CuAuAgZn4 (P2/m)

This crystal was built from Au2AgZn4 (R-3m) by replacing 50% of the Au by Cu in an ordered pattern.

r2SCAN: meta-GGA DFT (VASP), gave the structure
PBEsol: plane-wave DFT (Quantum ESPRESSO), relaxed for itself
PET-OMat-S: machine-learned potential, relaxed for itself

Computing times, on virtual CPUs of a shared Intel Xeon server
Method | k-points | One run
r2SCAN (VASP) | 7×5×4 | not given
r2SCAN (GPAW) | 7×5×4 | 10 min on 8 CPUs
PBEsol (Quantum ESPRESSO) | 7×5×4 | not given
PET-OMat-S | n/a | under 1 s on 1 CPU
One run is the wall time to compute the 14-atom cell from scratch, at fixed geometry with those k-points, plus any analysis of its bands, orbitals and charges, which differs between methods.

The density of states is a broadened average over interpolated bands, and can be 20% or more from the value at the Fermi level itself. The k-mesh alone changes the proportions of a cell here by 3.1%, so axial ratios and single lattice constants are uncertain by about that much. The k-mesh alone can make changes of about 3% in the density of states, so its trend here is hardly resolved.

The crystal is monoclinic (P2/m). Its primitive cell in POSCAR format:
CuAuAgZn4
1.0
2.1382 3.7034 0
-2.2188 1.281 6.8579
6.4568 -3.7278 -0.085
Zn Ag Cu Au
8 2 2 2
Direct
0 0.4043 0.1251
0.5 0.3832 0.653
0 0.5957 0.8749
0.5 0.6168 0.347
0.5 0.1714 0.8872
0 0.1655 0.4018
0.5 0.8286 0.1128
0 0.8345 0.5982
0 0 0
0.5 0 0.5
0 0.7687 0.2487
0 0.2313 0.7513
0.5 0.7522 0.7467
0.5 0.2478 0.2533

Property | Method and value
Formation energy (eV/atom) | r2SCAN gives −0.083, PBEsol gives −0.080, PET-OMat-S gives −0.095
Volume per atom (Å³) | r2SCAN gives 15.55, PBEsol gives 15.13, PET-OMat-S gives 16.16
Bulk modulus (GPa) | PET-OMat-S gives 85
Density of states within 0.4 eV of E_F (states/eV per atom) | r2SCAN gives 0.25, PBEsol gives 0.25

It has no band gap in r2SCAN.

At 0 K, PET-OMat-S finds no imaginary vibration in a supercell of 28 atoms. Its r2SCAN energy of mixing from Au2AgZn4 and Cu2AgZn4 in the R-3m structure is +13 meV/atom.